Relaxed structures: KBr

Hydrostatic pressure was applied to KBr. The atoms and the lattice relaxed at each pressure.

KBr (Fm-3m), at 1 GPa, relaxed in PBE+D3(BJ) (ABINIT):
{"group": "Fm-3m", "cell": {"a": 6.446}, "sites": [["Br", "4b", 0, 0, 0.5], ["K", "4a", 0, 0, 0]]}

KBr (Fm-3m), at 2 GPa, relaxed in PBE+D3(BJ) (ABINIT):
{"group": "Fm-3m", "cell": {"a": 6.352}, "sites": [["Br", "4b", 0, 0, 0.5], ["K", "4a", 0, 0, 0]]}

KBr (Fm-3m), at 4 GPa, relaxed in r2SCAN (VASP):
{"group": "Fm-3m", "cell": {"a": 6.254}, "sites": [["Br", "4b", 0, 0, 0.5], ["K", "4a", 0, 0, 0]]}

KBr (Fm-3m), at 4 GPa, relaxed in PBE+D3(BJ) (ABINIT):
{"group": "Fm-3m", "cell": {"a": 6.209}, "sites": [["Br", "4b", 0, 0, 0.5], ["K", "4a", 0, 0, 0]]}
